Relaxed structures: Ti3AlC

In Ti3AlC, every Al atom was replaced by In or Tl. Each began in the structure of Ti3AlC, and the atoms and the lattice relaxed within its symmetry.

Ti3AlC (Pm-3m), relaxed in PBEsol (VASP):
{"group": "Pm-3m", "cell": {"a": 4.141}, "sites": [["Al", "1a", 0, 0, 0], ["C", "1b", 0.5, 0.5, 0.5], ["Ti", "3c", 0, 0.5, 0.5]]}

Ti3InC (Pm-3m), relaxed in PBEsol (VASP):
{"group": "Pm-3m", "cell": {"a": 4.2}, "sites": [["C", "1b", 0.5, 0.5, 0.5], ["In", "1a", 0, 0, 0], ["Ti", "3c", 0, 0.5, 0.5]]}

Ti3InC (Pm-3m), relaxed in PBE (GPAW):
{"group": "Pm-3m", "cell": {"a": 4.245}, "sites": [["C", "1b", 0.5, 0.5, 0.5], ["In", "1a", 0, 0, 0], ["Ti", "3c", 0, 0.5, 0.5]]}

Ti3TlC (Pm-3m), relaxed in PBEsol (VASP):
{"group": "Pm-3m", "cell": {"a": 4.209}, "sites": [["C", "1b", 0.5, 0.5, 0.5], ["Ti", "3c", 0, 0.5, 0.5], ["Tl", "1a", 0, 0, 0]]}

Ti3TlC (Pm-3m), relaxed in PBE (GPAW):
{"group": "Pm-3m", "cell": {"a": 4.256}, "sites": [["C", "1b", 0.5, 0.5, 0.5], ["Ti", "3c", 0, 0.5, 0.5], ["Tl", "1a", 0, 0, 0]]}

Ti3TlC (Pm-3m), held on the lattice of Ti3AlC, relaxed in PBEsol (VASP):
{"group": "Pm-3m", "cell": {"a": 4.141}, "sites": [["C", "1b", 0.5, 0.5, 0.5], ["Ti", "3c", 0, 0.5, 0.5], ["Tl", "1a", 0, 0, 0]]}

Ti3TlC (Pm-3m), held on the lattice of Ti3AlC, relaxed in PBE (GPAW):
{"group": "Pm-3m", "cell": {"a": 4.181}, "sites": [["C", "1b", 0.5, 0.5, 0.5], ["Ti", "3c", 0, 0.5, 0.5], ["Tl", "1a", 0, 0, 0]]}
